Relaxed structures: GeBi2Se2Te2

One point defect at a time was put into a sheet of GeBi2Se2Te2: Ge vacancy; Te vacancy (6-fold site); Bi vacancy (next to 3 Se and 3 Te). The perfect cell has 28 atoms. Its lattice was held, and the atoms relaxed.

A sheet of GeBi2Se2Te2, relaxed in PBE (GPAW):
28
Lattice="8.4437 0 0 -4.2218 7.3124 0 0 0 23.8372" pbc="T T F"
Se 0 0 6.451
Se 4.222 0 6.451
Se -2.111 3.656 6.451
Se 2.111 3.656 6.451
Bi 0 2.437 7.982
Bi 4.222 2.437 7.982
Bi -2.111 6.094 7.982
Bi 2.111 6.094 7.982
Se 2.111 1.219 9.928
Se 6.333 1.219 9.928
Se 0 4.875 9.928
Se 4.222 4.875 9.928
Bi 0 0 11.842
Bi 4.222 0 11.842
Bi -2.111 3.656 11.842
Bi 2.111 3.656 11.842
Te 0 2.437 13.687
Te 4.222 2.437 13.687
Te -2.111 6.094 13.687
Te 2.111 6.094 13.687
Ge 2.111 1.219 15.971
Ge 6.333 1.219 15.971
Ge 0 4.875 15.971
Ge 4.222 4.875 15.971
Te 0 0 17.398
Te 4.222 0 17.398
Te -2.111 3.656 17.398
Te 2.111 3.656 17.398

A neutral Ge vacancy in a sheet of GeBi2Se2Te2, 28-atom cell, spin-polarized, relaxed in PBE (GPAW):
27
Lattice="8.4437 0 0 -4.2218 7.3124 0 0 0 23.8372" pbc="T T F"
Se 0.005 0.003 6.448
Se 4.217 0.003 6.448
Se -2.111 3.656 6.445
Se 2.111 3.651 6.448
Bi -0.006 2.441 7.989
Bi 4.227 2.441 7.989
Bi -2.111 6.087 7.989
Bi 2.111 6.094 7.98
Se 2.111 1.219 9.941
Se 6.333 1.217 9.914
Se 0.001 4.876 9.914
Se 4.221 4.876 9.914
Bi -2.111 3.656 11.844
Bi 0.007 0.004 11.854
Bi 4.215 0.004 11.854
Bi 2.111 3.648 11.854
Te 0.003 2.435 13.687
Te 4.218 2.435 13.687
Te -2.111 6.098 13.687
Te 2.111 6.094 13.726
Ge 6.333 1.07 16.154
Ge 0.129 4.949 16.154
Ge 4.093 4.949 16.154
Te 0.137 0.079 17.24
Te 4.085 0.079 17.24
Te 2.111 3.498 17.24
Te -2.111 3.656 17.288

A neutral Te vacancy (6-fold site) in a sheet of GeBi2Se2Te2, 28-atom cell, relaxed in PBE (GPAW):
27
Lattice="8.4437 0 0 -4.2218 7.3124 0 0 0 23.8372" pbc="T T F"
Se 4.207 0.033 6.492
Se 2.108 3.69 6.476
Se 6.306 3.69 6.476
Se 4.207 7.3 6.482
Bi 4.207 2.421 7.966
Bi -0.015 2.464 8.011
Bi -2.164 6.1 8.028
Bi 2.133 6.1 8.028
Se 2.082 1.249 9.918
Se 6.331 1.249 9.918
Se -0.015 4.863 9.94
Se 4.207 4.938 10.057
Bi 4.207 7.27 11.707
Bi -1.825 3.552 11.918
Bi 1.794 3.552 11.918
Bi 4.207 0.055 11.965
Te 4.207 2.509 13.669
Te -2.137 6.063 13.658
Te 2.106 6.063 13.658
Ge 2.116 1.228 15.95
Ge 6.298 1.228 15.95
Ge -0.015 4.9 15.969
Ge 4.207 4.877 15.993
Te 4.207 0.021 17.395
Te 8.428 0.004 17.393
Te 2.101 3.662 17.408
Te 6.313 3.662 17.408

A neutral Bi vacancy (next to 3 Se and 3 Te) in a sheet of GeBi2Se2Te2, 28-atom cell, relaxed in PBE (GPAW):
27
Lattice="8.4437 0 0 -4.2218 7.3124 0 0 0 23.8372" pbc="T T F"
Se 0 0 6.529
Se -2.082 3.673 6.578
Se 2.082 3.673 6.578
Se 0 7.279 6.578
Bi 0 2.444 8.056
Bi -2.105 6.09 8.056
Bi 2.105 6.09 8.056
Bi 4.222 2.437 8.271
Se 2.141 1.236 10.046
Se 6.303 1.236 10.046
Se 4.222 4.84 10.046
Se 0 4.875 10.042
Bi 4.222 0.017 11.843
Bi 2.125 3.648 11.843
Bi 6.318 3.648 11.843
Te 0 2.436 13.762
Te 4.222 2.437 13.766
Te -2.112 6.094 13.762
Te 2.112 6.094 13.762
Ge 0 4.875 15.372
Ge 2.103 1.214 15.866
Ge 6.341 1.214 15.866
Ge 4.222 4.884 15.866
Te -2.026 3.705 17.159
Te 2.026 3.705 17.159
Te 0 7.215 17.159
Te 0 0 17.287
